Relaxed structures: MnP

Films of MnP with (001) faces were cut to different thicknesses. Each has the bulk's composition, and bare surfaces. The in-plane lattice was held at the bulk's, and all atoms relaxed.

The (001) surface of MnP (Pnma), 5.8 Å film, relaxed in PBEsol (VASP) (doubtful):
8
Lattice="5.2481 0 0 0 2.8999 0 0 0 18.1139" pbc="T T F"
P 4.181 2.175 6.523
Mn 2.71 0.725 7.383
Mn 0.037 0.725 7.949
P 1.61 2.175 8.685
P 3.638 0.725 9.429
Mn 5.211 2.175 10.164
Mn 2.538 2.175 10.731
P 1.067 0.725 11.591

The (001) surface of MnP (Pnma), 8.7 Å film, relaxed in PBEsol (VASP) (doubtful):
12
Lattice="5.2481 0 0 0 2.8999 0 0 0 21.0242" pbc="T T F"
P 4.174 2.175 6.55
Mn 2.68 0.725 7.398
Mn 0.063 0.725 7.915
P 1.636 2.175 8.716
P 3.634 0.725 9.407
Mn 5.216 2.175 10.177
Mn 2.592 2.175 10.847
P 1.01 0.725 11.617
P 4.26 2.175 12.309
Mn 2.687 0.725 13.109
Mn 0.056 0.725 13.626
P 1.55 2.175 14.474

The (001) surface of MnP (Pnma), 11.6 Å film, relaxed in PBEsol (VASP) (doubtful):
16
Lattice="5.2481 0 0 0 2.8999 0 0 0 23.9344" pbc="T T F"
P 4.169 2.175 6.55
Mn 2.674 0.725 7.396
Mn 0.048 0.725 7.918
P 1.624 2.175 8.714
P 3.624 0.725 9.415
Mn 5.213 2.175 10.191
Mn 2.582 2.175 10.829
P 0.988 0.725 11.619
P 4.26 2.175 12.316
Mn 2.666 0.725 13.105
Mn 0.035 0.725 13.743
P 1.624 2.175 14.519
P 3.624 0.725 15.22
Mn 5.2 2.175 16.016
Mn 2.574 2.175 16.538
P 1.079 0.725 17.385
